Trigonal Cd2HgZnSe4 from first principles

The starting structure is that of CdSe (P6_3mc), with 1/4 of the Cd replaced by Zn and 1/4 of the Cd replaced by Hg in one ordered arrangement.

r2SCAN: meta-GGA DFT (VASP), gave the structure
PBE0@PBE: hybrid DFT (GPAW), at the r2SCAN geometry
PBE: plane-wave DFT (VASP), relaxed for itself
SevenNet-0: machine-learned potential, relaxed for itself

Computing times, on virtual CPUs of a shared server
Method | k-points | One run
r2SCAN (VASP) | 7×7×2 | not given
r2SCAN (GPAW) | 7×7×2 | 3 min on 6 CPUs
PBE (VASP) | 7×7×2 | not given
r2SCAN+rVV10 (VASP) | 7×7×2 | not given
PBE0@PBE (GPAW) | 4×4×1 | 92 s on 2 CPUs
SevenNet-0 | n/a | under 1 s on 1 CPU
One run is the wall time to compute the 8-atom cell from scratch, at fixed geometry with those k-points, plus any analysis of its bands, orbitals and charges, which differs between methods.

Spin-orbit coupling is left out of the properties listed below, though the crystal holds Hg.

The crystal is trigonal (P3m1). Its primitive cell in extended XYZ format, in Å:
8
Lattice="2.1263 -3.6828 0 -4.2525 0 0 0 0 -14.0547" pbc="T T T"
Zn 0 0 -10.538
Se 0 0 -8.082
Se 0 -2.455 -11.229
Se 0 0 -0.862
Se 0 -2.455 -4.474
Cd 0 -2.455 -7.121
Cd 0 0 -3.51
Hg 0 -2.455 -13.892

Zn has 4 Se at 2.46 to 2.55 Å; Cd has 4 Se at 2.64 to 2.65 Å; Hg has 4 Se at 2.66 Å.

Property | Method and value
Band gap (eV) | r2SCAN gives 0.54, PBE0@PBE gives 1.63, PBE gives 0.06
Formation energy (eV/atom) | r2SCAN gives −0.622, PBE gives −0.513, SevenNet-0 gives −0.529
Volume per atom (Å³) | r2SCAN gives 27.51, PBE gives 28.49, SevenNet-0 gives 28.57
Bulk modulus (GPa) | PBE gives 46, SevenNet-0 gives 45
Harmonic-mean electron mass (m_e) | r2SCAN gives 0.064
Harmonic-mean hole mass (m_e) | r2SCAN gives 0.18
Shear modulus (GPa) | PBE gives 16, SevenNet-0 gives 13

In r2SCAN the gap is direct; the valence edge is mainly Se p; the conduction edge is mainly Se s, Hg s and Cd s.

At 0 K, PBE finds no imaginary vibration at the zone centre.